Relaxed structures: CaGa2SnO6

In CaGa2SnO6 at 3 GPa, every Sn atom was replaced by Ge, Hf or Pb. Each began in the structure of CaGa2SnO6, and the atoms and the lattice relaxed at 3 GPa within its symmetry.

CaGa2SnO6 (R-3), at 3 GPa, relaxed in r2SCAN (VASP):
{"group": "R-3", "cell": {"a": 5.189, "c": 16.358}, "sites": [["Ca", "3a", 0, 0, 0], ["Ga", "6c", 0, 0, 0.1827], ["O", "18f", 0.0025, 0.6833, 0.8975], ["Sn", "3b", 0, 0, 0.5]]}

CaGa2GeO6 (R-3), at 3 GPa, relaxed in r2SCAN (VASP):
{"group": "R-3", "cell": {"a": 5.006, "c": 16.301}, "sites": [["Ca", "3a", 0, 0, 0], ["Ga", "6c", 0, 0, 0.1826], ["Ge", "3b", 0, 0, 0.5], ["O", "18f", 0.0042, 0.6505, 0.2295]]}

CaGa2GeO6 (R-3), at 3 GPa, relaxed in PBEsol (VASP):
{"group": "R-3", "cell": {"a": 5.007, "c": 16.204}, "sites": [["Ca", "3a", 0, 0, 0], ["Ga", "6c", 0, 0, 0.1835], ["Ge", "3b", 0, 0, 0.5], ["O", "18f", 0.0037, 0.3536, 0.2303]]}

CaGa2HfO6 (R-3), at 3 GPa, relaxed in r2SCAN (VASP):
{"group": "R-3", "cell": {"a": 5.204, "c": 16.312}, "sites": [["Ca", "3a", 0, 0, 0], ["Ga", "6c", 0, 0, 0.184], ["Hf", "3b", 0, 0, 0.5], ["O", "18f", 0.0036, 0.3194, 0.8978]]}

CaGa2HfO6 (R-3), at 3 GPa, relaxed in PBEsol (VASP):
{"group": "R-3", "cell": {"a": 5.193, "c": 16.232}, "sites": [["Ca", "3a", 0, 0, 0], ["Ga", "6c", 0, 0, 0.1847], ["Hf", "3b", 0, 0, 0.5], ["O", "18f", 0.0031, 0.6843, 0.8985]]}

CaGa2PbO6 (R-3), at 3 GPa, relaxed in r2SCAN (VASP):
{"group": "R-3", "cell": {"a": 5.284, "c": 16.451}, "sites": [["Ca", "3a", 0, 0, 0], ["Ga", "6c", 0, 0, 0.1821], ["O", "18f", 0.0133, 0.6496, 0.565], ["Pb", "3b", 0, 0, 0.5]]}

CaGa2PbO6 (R-3), at 3 GPa, relaxed in PBEsol (VASP):
{"group": "R-3", "cell": {"a": 5.278, "c": 16.367}, "sites": [["Ca", "3a", 0, 0, 0], ["Ga", "6c", 0, 0, 0.1826], ["O", "18f", 0.0137, 0.6497, 0.5657], ["Pb", "3b", 0, 0, 0.5]]}
